Relaxed structures: Pb3CdS2Te2

In Pb3CdS2Te2, one Cd atom in 4 was replaced by Na, Ga or Ag. All runs used one cell of 32 atoms, in which the atoms and the lattice relaxed.

Pb3CdS2Te2 (Pm), relaxed in PBEsol:
{"group": "Pm", "cell": {"a": 7.409, "b": 4.282, "c": 7.447, "beta": 109.16}, "sites": [["Cd", "1b", 0.7072, 0.5, 0.7315], ["Pb", "1a", 0.2851, 0, 0.7616], ["Pb", "1a", 0.7274, 0, 0.2422], ["Pb", "1b", 0.259, 0.5, 0.2539], ["S", "1a", 0.5219, 0, 0.5265], ["S", "1b", 0.5164, 0.5, 0.9843], ["Te", "1a", 0.9893, 0, 0.9893], ["Te", "1b", 0.9937, 0.5, 0.5107]]}

Pb3CdS2Te2 (Pm), relaxed in r2SCAN+rVV10:
{"group": "Pm", "cell": {"a": 7.444, "b": 4.312, "c": 7.528, "beta": 109.08}, "sites": [["Cd", "1b", 0.707, 0.5, 0.7301], ["Pb", "1a", 0.2854, 0, 0.761], ["Pb", "1a", 0.7267, 0, 0.2414], ["Pb", "1b", 0.2571, 0.5, 0.2536], ["S", "1a", 0.5231, 0, 0.5302], ["S", "1b", 0.5164, 0.5, 0.9812], ["Te", "1a", 0.9917, 0, 0.9937], ["Te", "1b", 0.9925, 0.5, 0.5087]]}

Na substituting for Cd in Pb3CdS2Te2 (Pm), 1 in 4, relaxed in r2SCAN:
32
Lattice="5.0465 0 7.1087 -7.5594 8.6942 -0.008 -7.5594 -8.6942 -0.008" pbc="T T T"
Te -7.504 -4.33 0.002
Te -15.064 -0.017 -0.005
Pb -6.257 -6.521 1.722
Pb -2.648 -4.337 1.717
Pb -10.208 -0.01 1.709
Pb -2.645 0.03 1.722
Pb -2.645 4.317 1.722
Pb -6.166 2.174 1.844
Pb -6.212 -2.196 1.858
Pb -6.212 6.543 1.858
Te -8.873 -2.165 3.594
Te -1.313 -2.182 3.602
Te -8.859 2.174 3.568
Te -1.235 2.174 3.588
S -4.97 -4.006 3.743
S -4.943 0.177 3.653
S -4.943 4.171 3.653
S -4.97 8.353 3.743
Na -4.068 -6.521 5.196
Cd -4.062 -2.03 5.222
Cd -4.062 6.377 5.222
Cd -4.023 2.174 5.29
Pb -7.291 -4.31 5.398
Pb -7.34 0.031 5.381
Pb 0.268 -0.037 5.406
Pb -7.34 4.316 5.381
Te -2.679 -0.019 6.906
Te -2.679 4.366 6.906
S -6.163 -2.171 7.004
S 1.396 -2.176 7.012
S -6.204 2.174 6.98
S 1.293 2.174 7.099

Na substituting for Cd in Pb3CdS2Te2 (Pm), 1 in 4, relaxed in PBEsol:
32
Lattice="4.9939 0 7.0062 -7.4596 8.5782 -0.0227 -7.4596 -8.5782 -0.0227" pbc="T T T"
S -3.711 2.145 0.011
Pb -6.158 -6.434 1.685
Pb -2.625 -4.288 1.703
Pb -10.085 -0.001 1.68
Pb -2.612 0.02 1.687
Pb -2.612 4.269 1.687
Pb -6.119 -2.142 1.79
Pb -6.123 2.145 1.758
Pb -6.119 6.431 1.79
Te -8.731 2.145 3.532
S -4.899 -4.006 3.613
Te -1.292 -2.152 3.577
Te -8.752 -2.137 3.554
S -4.861 0.131 3.609
Te -1.233 2.145 3.557
S -4.861 4.158 3.609
S -4.899 8.295 3.613
Na -4.031 -6.434 5.095
Cd -3.986 -2.041 5.112
Cd -3.986 6.331 5.112
Cd -3.959 2.145 5.174
Pb -7.196 -4.268 5.299
Pb -7.217 0.019 5.287
Pb 0.264 -0.021 5.321
Pb -7.217 4.27 5.287
Te -2.597 0.002 6.801
Te -2.597 4.287 6.801
S -6.047 -2.143 6.898
S 1.413 -2.146 6.92
Te -9.897 -0.039 6.939
S -6.102 2.145 6.907
Te -2.437 -4.251 6.961

Na substituting for Cd in Pb3CdS2Te2 (Pm), 1 in 4, relaxed in r2SCAN+rVV10:
32
Lattice="5.0033 0 7.0668 -7.4878 8.6323 -0.0128 -7.4878 -8.6323 -0.0128" pbc="T T T"
Pb -6.175 -6.474 1.718
Pb -2.637 -4.314 1.716
Pb -10.125 -0.002 1.703
Pb -2.626 0.022 1.702
Pb -2.626 4.294 1.702
Pb -6.14 -2.176 1.825
Pb -6.14 2.158 1.794
Pb -6.14 6.492 1.825
Te -8.791 -2.151 3.577
Te -1.303 -2.165 3.59
Te -8.78 2.158 3.558
Te -1.244 2.158 3.574
S -4.926 -4.039 3.685
S -4.892 0.132 3.658
S -4.892 4.184 3.658
S -4.926 8.355 3.685
Na -4.036 -6.474 5.157
Cd -3.996 -2.048 5.173
Cd -3.963 2.158 5.235
Cd -3.996 6.364 5.173
Pb -7.259 0.023 5.339
Pb -7.259 4.293 5.339
Pb -7.231 -4.294 5.358
Pb 0.257 -0.022 5.371
Te -2.619 -0.003 6.894
Te -2.619 4.32 6.894
Te -2.457 -4.294 7.049
S -6.089 -2.155 6.953
S 1.399 -2.161 6.965
Te -9.945 -0.023 7.036
S -6.138 2.158 6.951
S 1.282 2.158 7.056

Ga substituting for Cd in Pb3CdS2Te2 (Pm), 1 in 4, relaxed in r2SCAN:
32
Lattice="5.0382 0 7.1651 -7.5414 8.7986 -0.0116 -7.5414 -8.7986 -0.0116" pbc="T T T"
Te -7.467 -4.423 0.018
Te -15.008 0.024 0.006
Pb -2.672 -4.352 1.699
Pb -10.213 -0.047 1.688
Pb -2.675 0.027 1.792
Pb -2.675 4.372 1.792
Pb -6.174 -6.599 1.88
Pb -6.307 2.2 1.907
Pb -6.144 -2.036 1.981
Pb -6.144 6.435 1.981
Te -8.896 -2.194 3.535
Te -1.355 -2.205 3.547
S -5.071 0.269 3.487
Te -1.266 2.2 3.547
S -5.071 4.13 3.487
Te -9.03 2.2 3.629
S -5.002 -3.877 3.719
S -5.002 8.276 3.719
Pb -7.224 -4.363 5.395
Pb -7.289 -0.007 5.437
Pb 0.318 -0.037 5.406
Cd -4.068 2.2 5.356
Pb -7.289 4.406 5.437
Cd -3.957 -2.288 5.484
Cd -3.957 6.687 5.484
Ga -3.534 -6.599 5.854
S 1.777 2.2 6.707
Te -2.796 -0.033 6.812
Te -2.796 4.433 6.812
S -6.278 2.2 6.933
S -6.227 -2.231 7.025
S 1.315 -2.168 7.037

Ga substituting for Cd in Pb3CdS2Te2 (Pm), 1 in 4, relaxed in PBEsol:
32
Lattice="4.9544 0 7.0266 -7.4107 8.6723 -0.015 -7.4107 -8.6723 -0.015" pbc="T T T"
Te -7.344 -4.365 0.024
Te -14.754 0.028 0.009
Pb -10.054 -0.029 1.647
Pb -2.643 -4.307 1.662
Pb -2.64 0.019 1.722
Pb -2.64 4.317 1.722
Pb -6.187 2.168 1.799
Pb -5.961 -6.504 1.945
Pb -6.036 -2.027 1.894
Pb -6.036 6.364 1.894
S -4.97 0.24 3.435
S -4.97 4.096 3.435
Te -8.747 -2.157 3.502
Te -1.336 -2.179 3.517
Te -1.267 2.168 3.499
S -4.918 -3.963 3.588
Te -8.872 2.168 3.578
S -4.918 8.299 3.588
Cd -3.963 2.168 5.203
Pb -7.164 -4.319 5.289
Pb -7.151 -0.007 5.31
Pb 0.246 -0.018 5.304
Pb -7.151 4.343 5.31
Cd -3.844 -2.34 5.353
Cd -3.844 6.676 5.353
Ga -3.542 -6.504 5.699
Te -2.706 -0.041 6.693
S 1.646 2.168 6.685
Te -2.706 4.377 6.693
S -6.086 -2.202 6.877
S 1.325 -2.135 6.892
S -6.141 2.168 6.86

Ga substituting for Cd in Pb3CdS2Te2 (Pm), 1 in 4, relaxed in r2SCAN+rVV10:
32
Lattice="4.9774 0 7.0916 -7.4603 8.7308 -0.0045 -7.4603 -8.7308 -0.0045" pbc="T T T"
Te -7.396 -4.395 0.03
Te -14.857 0.029 0.026
Pb -2.667 -4.332 1.678
Pb -10.127 -0.033 1.673
Pb -2.661 0.023 1.748
Pb -2.661 4.342 1.748
Pb -6.039 -6.548 1.934
Pb -6.079 -2.046 1.942
Pb -6.222 2.183 1.871
Pb -6.079 6.411 1.942
Te -8.814 -2.178 3.526
Te -1.354 -2.188 3.531
S -5.003 0.234 3.496
Te -1.271 2.183 3.521
S -5.003 4.132 3.496
Te -8.93 2.183 3.607
S -4.961 -3.939 3.663
S -4.961 8.305 3.663
Pb -7.2 -4.339 5.35
Cd -3.994 2.183 5.283
Cd -3.892 -2.292 5.404
Pb -7.219 -0.007 5.377
Pb 0.261 -0.026 5.354
Pb -7.219 4.372 5.377
Cd -3.892 6.657 5.404
Ga -3.54 -6.548 5.778
S 1.7 2.183 6.692
Te -2.741 -0.03 6.789
Te -2.741 4.395 6.789
S -6.202 2.183 6.903
S -6.147 -2.211 6.952
S 1.313 -2.155 6.957

Ag substituting for Cd in Pb3CdS2Te2 (Pm), 1 in 4, relaxed in r2SCAN:
32
Lattice="5.0378 0 7.1204 -7.5047 8.6674 -0.037 -7.5047 -8.6674 -0.037" pbc="T T T"
Pb -6.204 -6.501 1.703
Pb -2.624 -4.33 1.73
Pb -10.128 -0.003 1.693
Pb -2.626 0.028 1.708
Pb -2.626 4.306 1.708
Pb -6.204 -2.241 1.766
Pb -6.239 2.167 1.771
Pb -6.204 6.575 1.766
Te -8.798 -2.173 3.597
Te -1.294 -2.161 3.634
Te -8.866 2.167 3.623
Te -1.25 2.167 3.614
S -4.896 -4.161 3.704
S -4.864 0.097 3.722
S -4.864 4.237 3.722
S -4.896 8.495 3.704
Ag -4.156 -6.501 4.996
Cd -4.021 -2.079 5.141
Cd -4.021 6.413 5.141
Cd -3.971 2.167 5.225
Pb -7.193 -4.336 5.372
Pb -7.244 0.019 5.351
Pb 0.311 0.003 5.409
Pb -7.244 4.315 5.351
Te -2.471 -4.339 7.047
S -6.042 -2.158 6.962
S 1.463 -2.175 6.999
Te -9.976 0.005 7.01
Te -2.536 0.001 6.992
S -6.086 2.167 6.985
Te -2.536 4.333 6.992
S 1.406 2.167 7.052

Ag substituting for Cd in Pb3CdS2Te2 (Pm), 1 in 4, relaxed in PBEsol:
32
Lattice="4.9686 0 6.9921 -7.4073 8.5428 -0.0323 -7.4073 -8.5428 -0.0323" pbc="T T T"
Pb -6.085 -6.407 1.715
Pb -2.596 -4.274 1.7
Pb -6.101 -2.212 1.721
Pb -10.003 0.003 1.667
Pb -2.6 0.015 1.681
Pb -2.6 4.257 1.681
Pb -6.101 6.483 1.721
Pb -6.136 2.136 1.766
Te -8.685 -2.144 3.544
S -4.832 -4.163 3.614
Te -1.278 -2.128 3.576
S -4.813 0.068 3.627
Te -8.768 2.136 3.59
Te -1.25 2.136 3.56
S -4.813 4.203 3.627
S -4.832 8.434 3.614
Ag -4.039 -6.407 5.027
Cd -3.945 -2.096 5.075
Cd -3.919 2.136 5.126
Cd -3.945 6.368 5.075
Pb -7.117 -4.284 5.282
Pb -7.155 0.009 5.262
Pb 0.29 0.013 5.314
Pb -7.155 4.262 5.262
Te -2.511 0 6.843
Te -2.511 4.271 6.843
Te -2.48 -8.513 6.864
Te -2.48 -4.301 6.864
S -5.988 -2.13 6.862
S 1.419 -2.141 6.894
S -6.02 2.136 6.884
S 1.389 2.136 6.929

Ag substituting for Cd in Pb3CdS2Te2 (Pm), 1 in 4, relaxed in r2SCAN+rVV10:
32
Lattice="4.9827 0 7.057 -7.4426 8.6095 -0.0225 -7.4426 -8.6095 -0.0225" pbc="T T T"
Pb -6.12 -6.457 1.732
Pb -2.616 -4.308 1.715
Pb -10.058 0.003 1.692
Pb -2.616 0.019 1.697
Pb -2.616 4.286 1.697
Pb -6.124 -2.221 1.767
Pb -6.153 2.152 1.789
Pb -6.124 6.526 1.767
Te -8.734 -2.157 3.572
Te -1.292 -2.147 3.595
Te -8.801 2.152 3.603
Te -1.256 2.152 3.577
S -4.875 -4.153 3.67
S -4.848 0.084 3.682
S -4.848 4.221 3.682
S -4.875 8.457 3.67
Ag -4.039 -6.457 5.081
Cd -3.96 -2.094 5.14
Cd -3.96 6.398 5.14
Cd -3.93 2.152 5.198
Pb -7.16 -4.312 5.34
Pb -7.202 0.012 5.318
Pb -7.202 4.292 5.318
Pb 0.282 0.007 5.362
S 1.414 -2.159 6.943
S -6.029 -2.146 6.92
Te -2.544 0.002 6.929
S -6.069 2.152 6.942
Te -2.544 4.303 6.929
Te -2.485 -4.319 6.978
Te -9.927 0.015 6.955
S 1.362 2.152 6.995
